Relaxed structures: CsLi2Cl3

Films of CsLi2Cl3 with (110) faces were cut to different thicknesses. Each has the bulk's composition, and bare surfaces. The in-plane lattice was held at the bulk's, and all atoms relaxed.

CsLi2Cl3 (Cmcm), relaxed in PBEsol (GPAW):
{"group": "Cmcm", "cell": {"a": 9.502, "b": 11.369, "c": 5.765}, "sites": [["Cl", "4c", 0, 0.1013, 0.25], ["Cl", "8g", 0.2108, 0.3872, 0.25], ["Cs", "4c", 0, 0.3232, 0.75], ["Li", "8e", 0.1596, 0, 0]]}

The (110) surface of CsLi2Cl3 (Cmcm), 7.3 Å film, relaxed in PBEsol (GPAW):
12
Lattice="5.7629 0 0 0 7.4113 0 0 0 18.8684" pbc="T T F"
Cl 4.322 5.669 6.466
Cs 4.322 1.605 7.324
Cl 1.441 3.403 8.114
Li 0.019 5.235 8.135
Li 2.863 5.235 8.135
Cl 1.441 7.054 8.785
Cl 4.322 5.083 10.083
Li 2.9 6.901 10.734
Li 5.744 6.901 10.734
Cl 4.322 1.323 10.754
Cs 1.441 3.12 11.544
Cl 1.441 6.467 12.403

The (110) surface of CsLi2Cl3 (Cmcm), 14.6 Å film, relaxed in PBEsol (GPAW):
24
Lattice="5.7629 0 0 0 7.4113 0 0 0 26.18" pbc="T T F"
Cl 4.322 5.731 6.426
Cs 4.322 1.708 7.334
Li 0.018 5.302 8.097
Li 2.863 5.302 8.097
Cl 1.441 3.481 8.172
Cl 1.441 7.151 8.685
Cl 4.322 5.232 10.038
Li 2.883 7.039 10.601
Li 5.761 7.039 10.601
Cl 4.322 1.406 10.809
Cs 1.441 3.28 11.77
Cl 1.441 6.784 12.358
Cl 4.322 4.009 13.822
Cs 4.322 0.102 14.41
Cl 1.441 1.976 15.371
Li 0.002 3.754 15.579
Li 2.88 3.754 15.579
Cl 1.441 5.562 16.142
Cl 4.322 3.643 17.495
Cl 4.322 7.312 18.008
Li 2.9 5.492 18.083
Li 5.745 5.492 18.083
Cs 1.441 1.674 18.846
Cl 1.441 5.062 19.754

The (110) surface of CsLi2Cl3 (Cmcm), 21.9 Å film, relaxed in PBEsol (GPAW):
36
Lattice="5.7629 0 0 0 7.4113 0 0 0 33.4915" pbc="T T F"
Cl 4.322 5.75 6.39
Cs 4.322 1.729 7.296
Cl 1.441 3.501 8.142
Li 0.018 5.321 8.061
Li 2.863 5.321 8.061
Cl 1.441 7.172 8.646
Cl 4.322 5.257 10.004
Li 2.883 7.067 10.562
Li 5.761 7.067 10.562
Cl 4.322 1.434 10.77
Cs 1.441 3.308 11.747
Cl 1.441 6.825 12.321
Cl 4.322 3.989 13.8
Cs 4.322 0.154 14.377
Cl 1.441 1.992 15.443
Li 0.001 3.767 15.568
Li 2.881 3.767 15.568
Cl 1.441 5.62 16.015
Cl 4.322 3.83 17.476
Li 2.882 5.684 17.923
Li 5.762 5.684 17.923
Cl 4.322 0.047 18.048
Cs 1.441 1.885 19.115
Cl 1.441 5.461 19.692
Cl 4.322 2.626 21.17
Cs 4.322 6.142 21.745
Cl 1.441 0.605 22.722
Li 0.002 2.383 22.93
Li 2.88 2.383 22.93
Cl 1.441 4.193 23.487
Cl 4.322 2.279 24.846
Cl 4.322 5.95 25.35
Li 2.9 4.129 25.43
Li 5.745 4.129 25.43
Cs 1.441 0.31 26.195
Cl 1.441 3.7 27.102
